Monoclinic TiWPt2Si2 from first principles

This crystal was derived from TiWNi2Si2 (P21/m; itself made from TiNiSi by substitution) by replacing Ni by Pt.

How was it computed?
The geometry is from r2SCAN (VASP, 450 eV cutoff) under symmetry constraints. Single-point runs followed with LDA (GPAW). Values from PBEsol (VASP) and the machine-learned potential PET-OMat-S follow a separate relaxation.

Computing times, on virtual CPUs of a shared Intel Xeon server
Method | k-points | One run
r2SCAN (VASP) | 5×9×5 | not given
PBEsol (VASP) | 5×9×5 | not given
LDA (GPAW) | 5×9×5 | 3.6 min on 8 CPUs
LAK (VASP) | 5×9×5 | not given
MS0 (VASP) | 5×9×5 | not given
PET-OMat-S | n/a | under 1 s on 1 CPU
One run is the wall time to compute the 12-atom cell from scratch, at fixed geometry with those k-points, plus any analysis of its bands, orbitals and charges, which differs between methods.

Optical values are for the mean permittivity over polarisations, from direct transitions, broadened by 0.1 eV or more, and lack excitons, local fields and phonons. They have a k-mesh of their own (8×12×8), which can leave them a few per cent off. Free electrons have Gaussian fillings of 0.2 eV here, and an assumed damping of 0.1 eV. In tests on known metals, the reflectance of orange or red light was typically 5 points off, but up to 30 in coloured ones such as copper and gold. In tests on known crystals, the index and extinction at 193 nm were typically 0.1 off, and at times 0.6. The density of states is a broadened average over interpolated bands, and can be 20% or more from the value at the Fermi level itself.

Where are the atoms?
The crystal is monoclinic, P21/m (No. 11), with a = 6.305 Å, b = 3.841 Å, c = 7.269 Å, β = 90.4°. Its sites are Si 2e (0.233, 3/4, 0.375), 2e (0.259, 1/4, 0.877); Ti 2e (0.529, 1/4, 0.327); Pt 2e (0.152, 1/4, 0.566), 2e (0.353, 3/4, 0.069); W 2e (0.027, 1/4, 0.154).

What is known of its stability?
At 0 K, PET-OMat-S finds no imaginary vibration in a supercell of 48 atoms.

What does the calculation predict?
Property | Method and value
Formation energy (eV/atom) | r2SCAN gives −0.679, PBEsol gives −0.712, PET-OMat-S gives −0.661
Volume per atom (Å³) | r2SCAN gives 14.67, PBEsol gives 14.45, PET-OMat-S gives 14.80
Reflectance at 589 nm (%) | r2SCAN gives 50.0, PBEsol gives 51.4
Refractive index at 589 nm | r2SCAN gives 3.62, PBEsol gives 3.65
Extinction coefficient at 193 nm | r2SCAN gives 2.28, PBEsol gives 2.31
Bulk modulus (GPa) | PET-OMat-S gives 213
Density of states within 0.4 eV of E_F (states/eV per atom) | r2SCAN gives 0.54, PBEsol gives 0.61, LDA gives 0.61

It has no band gap in r2SCAN, and the states at the Fermi level are mainly Ti d, W d and Pt d.